Relaxed structures: Cr3Rh5

In Cr3Rh5, a fraction x of the Cr atoms was replaced by V. Every composition used one cell of 8 atoms with 3 of these sites, and the atoms and the lattice relaxed.

Cr3Rh5 (Amm2), spin-polarized, relaxed in PBEsol (doubtful):
{"group": "Amm2", "cell": {"a": 4.192, "b": 5.282, "c": 9.17}, "sites": [["Cr", "2a", 0, 0, 0.5008], ["Cr", "2a", 0, 0, 0.9999], ["Cr", "2b", 0.5, 0, 0.8385], ["Rh", "2b", 0.5, 0, 0.3376], ["Rh", "4d", 0, 0.2474, 0.7568], ["Rh", "4e", 0.5, 0.2494, 0.5827]]}

Cr3Rh5 (Amm2), spin-polarized, relaxed in r2SCAN+rVV10:
{"group": "Amm2", "cell": {"a": 4.293, "b": 5.469, "c": 9.214}, "sites": [["Cr", "2a", 0, 0, 0.0128], ["Cr", "2a", 0, 0, 0.5045], ["Cr", "2b", 0.5, 0, 0.8279], ["Rh", "2b", 0.5, 0, 0.3335], ["Rh", "4d", 0, 0.2477, 0.7589], ["Rh", "4e", 0.5, 0.2496, 0.0795]]}

V2CrRh5 (Amm2), spin-polarized, not the ground state, relaxed in PBEsol:
{"group": "Amm2", "cell": {"a": 4.264, "b": 5.339, "c": 9.199}, "sites": [["Cr", "2a", 0, 0, 0.0064], ["Rh", "2b", 0.5, 0, 0.3352], ["Rh", "4d", 0, 0.2493, 0.7576], ["Rh", "4e", 0.5, 0.2489, 0.0815], ["V", "2a", 0, 0, 0.5019], ["V", "2b", 0.5, 0, 0.8338]]}

V2CrRh5 (Amm2), spin-polarized, not the ground state, relaxed in r2SCAN+rVV10:
{"group": "Amm2", "cell": {"a": 4.285, "b": 5.396, "c": 9.21}, "sites": [["Cr", "2a", 0, 0, 0.0097], ["Rh", "2b", 0.5, 0, 0.3347], ["Rh", "4d", 0, 0.2487, 0.7582], ["Rh", "4e", 0.5, 0.2497, 0.5813], ["V", "2a", 0, 0, 0.5013], ["V", "2b", 0.5, 0, 0.8311]]}

V3Rh5 (Amm2), relaxed in r2SCAN+rVV10:
{"group": "Amm2", "cell": {"a": 4.28, "b": 5.379, "c": 9.244}, "sites": [["Rh", "2b", 0.5, 0, 0.3358], ["Rh", "4d", 0, 0.2494, 0.7606], ["Rh", "4e", 0.5, 0.2497, 0.5807], ["V", "2a", 0, 0, 0.0073], ["V", "2a", 0, 0, 0.5011], ["V", "2b", 0.5, 0, 0.8288]]}

V3Rh5 (Amm2), relaxed in HSE06:
{"group": "Amm2", "cell": {"a": 4.26, "b": 5.355, "c": 9.246}, "sites": [["Rh", "2b", 0.5, 0, 0.3365], ["Rh", "4d", 0, 0.2498, 0.261], ["Rh", "4e", 0.5, 0.2491, 0.5807], ["V", "2a", 0, 0, 0.0057], ["V", "2a", 0, 0, 0.5013], ["V", "2b", 0.5, 0, 0.8289]]}
